Relaxed structures: NiTiO3

In NiTiO3, one Ti atom in 8 was replaced by K or Ba. All runs used one cell of 40 atoms, in which the atoms and the lattice relaxed.

K substituting for Ti in NiTiO3 (R-3), 1 in 8, spin-polarized, not the ground state, relaxed in r2SCAN:
{"group": "R3", "cell": {"a": 10.149, "c": 13.642}, "sites": [["K", "3a", 0, 0, 0.5974], ["Ni", "3a", 0, 0, 0.1519], ["Ni", "3a", 0, 0, 0.8333], ["Ni", "9b", 0.0083, 0.5056, 0.8509], ["Ni", "9b", 0.1665, 0.8228, 0.4897], ["O", "9b", 0.0006, 0.836, 0.911], ["O", "9b", 0.0077, 0.688, 0.0812], ["O", "9b", 0.012, 0.1831, 0.0803], ["O", "9b", 0.0182, 0.3395, 0.5881], ["O", "9b", 0.026, 0.7916, 0.582], ["O", "9b", 0.1577, 0.1437, 0.2571], ["O", "9b", 0.1686, 0.0042, 0.7504], ["O", "9b", 0.1703, 0.0084, 0.4248], ["Ti", "3a", 0, 0, 0.3627], ["Ti", "9b", 0.0079, 0.4971, 0.3596], ["Ti", "9b", 0.0088, 0.5096, 0.6431]]}

K substituting for Ti in NiTiO3 (R-3), 1 in 8, spin-polarized, not the ground state, relaxed in PBEsol:
{"group": "R3", "cell": {"a": 10.094, "c": 13.508}, "sites": [["K", "3a", 0, 0, 0.5945], ["Ni", "3a", 0, 0, 0.1523], ["Ni", "3a", 0, 0, 0.833], ["Ni", "9b", 0.0088, 0.5056, 0.8501], ["Ni", "9b", 0.1671, 0.8232, 0.4902], ["O", "9b", 0.0003, 0.8377, 0.9107], ["O", "9b", 0.0092, 0.6884, 0.0825], ["O", "9b", 0.0118, 0.182, 0.0814], ["O", "9b", 0.0163, 0.3374, 0.5876], ["O", "9b", 0.0219, 0.7876, 0.5831], ["O", "9b", 0.1565, 0.1448, 0.2558], ["O", "9b", 0.1665, 0.0039, 0.7511], ["O", "9b", 0.1711, 0.4945, 0.091], ["Ti", "3a", 0, 0, 0.3613], ["Ti", "9b", 0.0081, 0.5095, 0.6437], ["Ti", "9b", 0.0084, 0.4983, 0.3591]]}

K substituting for Ti in NiTiO3 (R-3), 1 in 8, spin-polarized, not the ground state, relaxed in r2SCAN+rVV10:
{"group": "R3", "cell": {"a": 10.124, "c": 13.581}, "sites": [["K", "3a", 0, 0, 0.5962], ["Ni", "3a", 0, 0, 0.1517], ["Ni", "3a", 0, 0, 0.8331], ["Ni", "9b", 0.0084, 0.5051, 0.8512], ["Ni", "9b", 0.1662, 0.8226, 0.4895], ["O", "9b", 0.0002, 0.8361, 0.9112], ["O", "9b", 0.008, 0.688, 0.0817], ["O", "9b", 0.0119, 0.1828, 0.0805], ["O", "9b", 0.018, 0.3395, 0.5879], ["O", "9b", 0.0254, 0.7911, 0.5824], ["O", "9b", 0.1574, 0.1438, 0.257], ["O", "9b", 0.1686, 0.0051, 0.7499], ["O", "9b", 0.1705, 0.0081, 0.4248], ["Ti", "3a", 0, 0, 0.3623], ["Ti", "9b", 0.0081, 0.4975, 0.3596], ["Ti", "9b", 0.0087, 0.5094, 0.6433]]}

K substituting for Ti in NiTiO3 (R-3), 1 in 8, spin-polarized, not the ground state, relaxed in HSE06:
{"group": "R3", "cell": {"a": 10.155, "c": 13.682}, "sites": [["K", "3a", 0, 0, 0.6016], ["Ni", "3a", 0, 0, 0.1521], ["Ni", "3a", 0, 0, 0.8341], ["Ni", "9b", 0.0079, 0.5056, 0.8511], ["Ni", "9b", 0.1672, 0.8226, 0.4898], ["O", "9b", 0.0065, 0.6881, 0.0794], ["O", "9b", 0.0125, 0.1836, 0.0791], ["O", "9b", 0.0196, 0.3417, 0.5892], ["O", "9b", 0.03, 0.7959, 0.5802], ["O", "9b", 0.1588, 0.1427, 0.2584], ["O", "9b", 0.1655, 0.4965, 0.4172], ["O", "9b", 0.1664, 0.6668, 0.5776], ["O", "9b", 0.1688, 0.0069, 0.4247], ["Ti", "3a", 0, 0, 0.3639], ["Ti", "9b", 0.0063, 0.4946, 0.3594], ["Ti", "9b", 0.009, 0.5106, 0.6433]]}

Ba substituting for Ti in NiTiO3 (R-3), 1 in 8, spin-polarized, not the ground state, relaxed in r2SCAN:
40
Lattice="0.0116 -5.8928 -4.585 -5.1098 2.9397 -4.5632 5.1205 2.9325 -4.58" pbc="T T T"
Ni 0.011 -0.018 -11.67
O -0.885 -1.257 -10.224
O 1.536 -0.178 -10.237
O -0.622 1.393 -10.202
Ti 2.675 -1.478 -9.498
Ti 0.012 3.001 -9.472
Ti -2.605 -1.513 -9.445
Ti 0.015 -0.039 -8.843
O 0.794 4.273 -8.067
O 3.315 -2.852 -8.041
O -1.917 -2.843 -8.003
O -4.126 -1.429 -8.018
O 3.447 -0.271 -8.01
O -1.52 3.061 -8.032
O 0.963 -1.402 -7.947
O -1.649 -0.132 -7.931
O 0.794 1.5 -7.923
Ni -0.038 -3.041 -7.064
Ni -2.591 1.55 -7.052
Ni 2.673 1.502 -7.019
Ni -2.646 -1.562 -6.611
Ni 2.679 -1.516 -6.626
Ni -0.021 3.049 -6.62
O -0.814 -4.551 -5.821
O 4.277 1.537 -5.836
O 2.353 0.232 -5.725
O -3.453 2.983 -5.693
O 1.559 -2.95 -5.589
O -1.029 -2.176 -5.617
Ba -0.003 -0.041 -5.622
O -3.399 0.146 -5.638
O -1.302 1.896 -5.627
O 1.823 2.826 -5.612
Ti 0.036 -2.904 -4.183
Ti -2.546 1.477 -4.229
Ti 2.515 1.49 -4.166
O 0.741 -1.409 -3.366
O -1.721 0.027 -3.424
O 0.882 1.341 -3.384
Ni 0.001 -0.023 -2.237

Ba substituting for Ti in NiTiO3 (R-3), 1 in 8, spin-polarized, not the ground state, relaxed in PBEsol:
40
Lattice="0.0078 -5.856 -4.5268 -5.0912 2.932 -4.5232 5.0831 2.9183 -4.5229" pbc="T T T"
Ni -0.011 -0.003 -11.524
O -0.88 -1.253 -10.128
O 1.513 -0.14 -10.129
O -0.659 1.383 -10.117
Ti 2.636 -1.454 -9.372
Ti -0.039 2.997 -9.368
Ti -2.584 -1.51 -9.342
Ti 0.001 -0.011 -8.752
O -1.895 -2.814 -7.904
O 3.296 -2.819 -7.929
O -4.115 -1.432 -7.927
O 3.395 -0.238 -7.904
O -1.525 3.039 -7.917
O 0.772 4.263 -7.949
O 0.935 -1.4 -7.845
O -1.678 -0.113 -7.844
O 0.753 1.506 -7.84
Ni -0.047 -3.025 -6.945
Ni -2.606 1.549 -6.943
Ni 2.647 1.49 -6.929
Ni -2.637 -1.53 -6.556
Ni 2.643 -1.506 -6.556
Ni -0.024 3.032 -6.565
O -0.814 -4.489 -5.726
O 4.27 1.53 -5.735
O -3.45 2.959 -5.668
O 1.542 -2.938 -5.555
O -1.047 -2.133 -5.575
Ba -0.006 -0.019 -5.566
O -3.368 0.151 -5.59
O 2.346 0.189 -5.624
O -1.307 1.923 -5.592
O 1.79 2.807 -5.567
Ti -2.55 1.451 -4.172
Ti 0.037 -2.901 -4.147
Ti 2.496 1.481 -4.131
O -1.694 0.039 -3.382
O 0.771 -1.421 -3.34
O 0.854 1.37 -3.345
Ni 0.002 -0.013 -2.226

Ba substituting for Ti in NiTiO3 (R-3), 1 in 8, spin-polarized, not the ground state, relaxed in r2SCAN+rVV10:
40
Lattice="0.012 -5.8762 -4.5647 -5.0989 2.9335 -4.5453 5.1058 2.9236 -4.5595" pbc="T T T"
Ni 0.008 -0.016 -11.624
O -0.884 -1.254 -10.184
O 1.528 -0.173 -10.196
O -0.627 1.387 -10.163
Ti 2.666 -1.47 -9.455
Ti -2.6 -1.507 -9.402
Ti 0.008 2.991 -9.429
Ti 0.013 -0.038 -8.811
O -1.912 -2.83 -7.965
O 3.308 -2.843 -8.003
O -4.12 -1.426 -7.984
O 3.431 -0.267 -7.969
O -1.516 3.051 -7.993
O 0.789 4.264 -8.03
O 0.959 -1.403 -7.914
O -1.652 -0.128 -7.898
O 0.791 1.499 -7.893
Ni -0.043 -3.031 -7.036
Ni -2.583 1.546 -7.024
Ni 2.665 1.493 -6.992
Ni -2.643 -1.549 -6.58
Ni 2.668 -1.517 -6.592
Ni -0.016 3.042 -6.59
O -0.809 -4.535 -5.791
O 4.267 1.535 -5.809
O 2.352 0.224 -5.693
O -3.447 2.97 -5.67
O 1.551 -2.941 -5.57
O -1.037 -2.165 -5.589
Ba -0.002 -0.04 -5.604
O -3.389 0.148 -5.619
O -1.292 1.898 -5.599
O 1.814 2.817 -5.59
Ti 0.033 -2.895 -4.168
Ti -2.54 1.474 -4.213
Ti 2.508 1.484 -4.147
O 0.743 -1.402 -3.355
O -1.715 0.025 -3.414
O 0.873 1.334 -3.368
Ni 0.004 -0.022 -2.229

Ba substituting for Ti in NiTiO3 (R-3), 1 in 8, spin-polarized, not the ground state, relaxed in HSE06:
40
Lattice="0.0163 -5.9212 -4.6199 -5.098 2.9216 -4.5513 5.128 2.9201 -4.586" pbc="T T T"
Ni 0.036 -0.07 -11.708
O -0.876 -1.287 -10.22
O 1.559 -0.245 -10.248
O -0.586 1.363 -10.195
Ti 2.72 -1.534 -9.534
Ti -2.61 -1.551 -9.448
Ti 0.072 2.928 -9.444
Ti 0.031 -0.108 -8.871
O 3.307 -2.908 -8.087
O 3.48 -0.343 -8.056
O -1.506 3.052 -8.061
O 0.812 4.244 -8.091
O -1.912 -2.892 -8.035
O -4.1 -1.453 -8.038
O 0.97 -1.421 -7.956
O 0.825 1.486 -7.957
O -1.613 -0.172 -7.945
Ni -0.026 -3.085 -7.089
Ni -2.564 1.52 -7.08
Ni 2.687 1.512 -7.025
Ni -2.628 -1.609 -6.612
Ni 2.691 -1.537 -6.646
Ni -0.018 3.043 -6.601
O -0.829 -4.631 -5.864
O 4.275 1.527 -5.907
O 2.349 0.263 -5.765
O 1.562 -2.977 -5.592
O -0.993 -2.206 -5.619
Ba 0.003 -0.065 -5.645
O -3.407 0.133 -5.641
O -1.291 1.856 -5.619
O 1.831 2.811 -5.589
O -3.43 2.98 -5.649
Ti 0.037 -2.906 -4.197
Ti -2.535 1.483 -4.247
Ti 2.503 1.48 -4.174
O -1.744 0.015 -3.451
O 0.721 -1.41 -3.382
O 0.89 1.285 -3.37
Ni 0.003 -0.049 -2.25
